Relaxed structures: Sc8InGaAl2N12

One point defect at a time was put into Sc8InGaAl2N12: N vacancy (site 1 of 6); N vacancy (site 6 of 6); Sc vacancy (site 1 of 4). The perfect cell has 24 atoms. Its lattice was held, and the atoms relaxed.

A neutral N vacancy (site 1 of 6) in Sc8InGaAl2N12 (P-1), 24-atom cell, relaxed in r2SCAN:
23
Lattice="3.1402 -5.4414 -0.0012 -6.2831 0.0006 0.0012 3.1227 0.0102 -7.5915" pbc="T T T"
In -0.023 -0.229 -7.45
N 4.796 -4.476 -6.399
N 1.459 -4.42 -6.42
N 3.079 -1.762 -6.444
Sc -0.018 -3.622 -5.072
Sc 3.119 -3.586 -5.104
Sc -1.654 -0.847 -5.058
Sc 1.614 -0.846 -5.048
N -0.011 -5.406 -3.782
N 3.12 -5.406 -3.822
N -1.6 -2.678 -3.828
N 1.572 -2.689 -3.807
Sc -0.009 -1.79 -2.551
Sc -1.586 -4.527 -2.492
Sc 1.566 -4.526 -2.477
Sc -3.149 -1.821 -2.474
N -0.02 -3.593 -1.208
N -1.494 -0.967 -1.18
N -4.81 -0.911 -1.206
N -3.11 -3.609 -1.136
Al -1.418 -2.807 -0.104
Ga 1.467 -2.793 -0.077
Al -3.142 -5.424 -0.004

A neutral N vacancy (site 1 of 6) in Sc8InGaAl2N12 (P-1), 24-atom cell, relaxed in PBE:
23
Lattice="3.1571 -5.4718 0 -6.3179 0 0 3.1386 0.0114 -7.6238" pbc="T T T"
In -0.025 -0.249 -7.473
N 3.09 -1.767 -6.465
N 4.826 -4.501 -6.417
N 1.462 -4.438 -6.441
Sc -0.019 -3.644 -5.089
Sc 3.134 -3.604 -5.122
Sc -1.666 -0.85 -5.074
Sc 1.623 -0.848 -5.065
N -0.012 -5.434 -3.8
N 3.135 -5.435 -3.84
N -1.61 -2.689 -3.848
N 1.58 -2.702 -3.824
Sc -0.009 -1.798 -2.566
Sc -1.595 -4.552 -2.502
Sc 1.572 -4.551 -2.486
Sc -3.168 -1.832 -2.487
N -0.022 -3.613 -1.223
N -1.5 -0.973 -1.193
N -4.841 -0.911 -1.223
N -3.124 -3.629 -1.149
Al -1.424 -2.827 -0.106
Ga 1.476 -2.812 -0.075
Al -3.159 -5.456 -0.003

A neutral N vacancy (site 6 of 6) in Sc8InGaAl2N12 (P-1), 24-atom cell, relaxed in r2SCAN:
23
Lattice="3.1402 -5.4414 -0.0012 -6.2831 0.0006 0.0012 3.1227 0.0102 -7.5915" pbc="T T T"
Ga -1.545 -2.718 -7.583
Al 1.521 -2.72 -7.585
In -0.019 -0.002 -7.58
N 1.484 -4.487 -6.4
N 4.773 -4.521 -6.383
N 0.02 -1.884 -6.387
N 3.098 -1.799 -6.427
Sc 3.13 -3.567 -5.156
Sc -0.007 -3.627 -5.056
Sc -1.635 -0.926 -5.148
Sc 1.609 -0.926 -5.134
N -1.602 -2.713 -3.806
N 1.582 -2.722 -3.785
N -3.143 -0.006 -3.771
Sc -1.549 -4.502 -2.457
Sc -3.147 -1.817 -2.518
Sc -0.011 -1.847 -2.454
Sc 1.526 -4.501 -2.44
N -0.043 -3.553 -1.217
N -4.815 -0.896 -1.207
N -1.488 -0.931 -1.193
N -3.121 -3.646 -1.148
Al 3.141 -5.425 -0.026

A neutral N vacancy (site 6 of 6) in Sc8InGaAl2N12 (P-1), 24-atom cell, relaxed in PBE:
23
Lattice="3.1571 -5.4718 0 -6.3179 0 0 3.1386 0.0114 -7.6238" pbc="T T T"
Ga -1.553 -2.733 -7.615
Al 1.527 -2.735 -7.618
In -0.021 -0.002 -7.613
N 1.489 -4.51 -6.42
N 4.801 -4.548 -6.4
N 0.023 -1.896 -6.405
N 3.111 -1.807 -6.445
Sc 3.146 -3.586 -5.177
Sc -1.646 -0.931 -5.171
Sc 1.618 -0.93 -5.154
Sc -0.008 -3.647 -5.072
N -1.613 -2.727 -3.823
N 1.591 -2.737 -3.8
N -3.16 -0.006 -3.787
Sc -1.558 -4.527 -2.47
Sc 1.532 -4.525 -2.451
Sc -0.012 -1.858 -2.467
Sc -3.165 -1.827 -2.535
N -3.136 -3.668 -1.159
N -0.048 -3.572 -1.233
N -4.847 -0.898 -1.221
N -1.494 -0.936 -1.204
Al 3.158 -5.454 -0.025

A neutral Sc vacancy (site 1 of 4) in Sc8InGaAl2N12 (P-1), 24-atom cell, spin-polarized, relaxed in r2SCAN:
23
Lattice="3.1402 -5.4414 -0.0012 -6.2831 0.0006 0.0012 3.1227 0.0102 -7.5915" pbc="T T T"
Al 1.558 -2.681 -7.57
In 0.018 -0.015 -7.527
Al 3.114 -0.026 -7.549
N -0.056 -1.967 -6.468
N 3.146 -1.819 -6.508
N 1.501 -4.512 -6.371
N 4.835 -4.477 -6.448
Sc 0.015 -3.626 -5.063
Sc 3.094 -3.599 -5.082
Sc -1.615 -0.887 -5.087
N 3.041 -5.368 -3.753
N -1.601 -2.708 -3.818
N 0.064 -5.398 -3.687
N 1.587 -2.813 -3.708
Sc -1.589 -4.562 -2.566
Sc 0.011 -1.782 -2.583
Sc -3.173 -1.794 -2.541
Sc 1.567 -4.532 -2.433
N -0.056 -3.531 -1.183
N -1.494 -0.972 -1.173
N -4.794 -0.893 -1.243
N -3.116 -3.632 -1.124
Ga 1.537 -2.658 -0.109

A neutral Sc vacancy (site 1 of 4) in Sc8InGaAl2N12 (P-1), 24-atom cell, spin-polarized, relaxed in PBE (doubtful):
23
Lattice="3.1571 -5.4718 0 -6.3179 0 0 3.1386 0.0114 -7.6238" pbc="T T T"
Al 1.565 -2.687 -7.596
Al 3.117 -0.026 -7.568
In 0.022 -0.021 -7.542
N 4.846 -4.452 -6.501
N -0.054 -1.978 -6.493
N 3.156 -1.822 -6.53
N 1.496 -4.531 -6.393
Sc -0.006 -3.65 -5.096
Sc 3.112 -3.616 -5.117
Sc -1.633 -0.894 -5.11
N 3.053 -5.404 -3.767
N -1.612 -2.722 -3.843
N 0.079 -5.431 -3.699
N 1.592 -2.829 -3.721
Sc -1.599 -4.582 -2.565
Sc 0.02 -1.796 -2.595
Sc -3.195 -1.811 -2.542
Sc 1.577 -4.548 -2.438
N -4.819 -0.897 -1.26
N -3.097 -3.656 -1.185
N -0.076 -3.559 -1.217
N -1.489 -0.976 -1.179
Ga 1.559 -2.716 -0.034
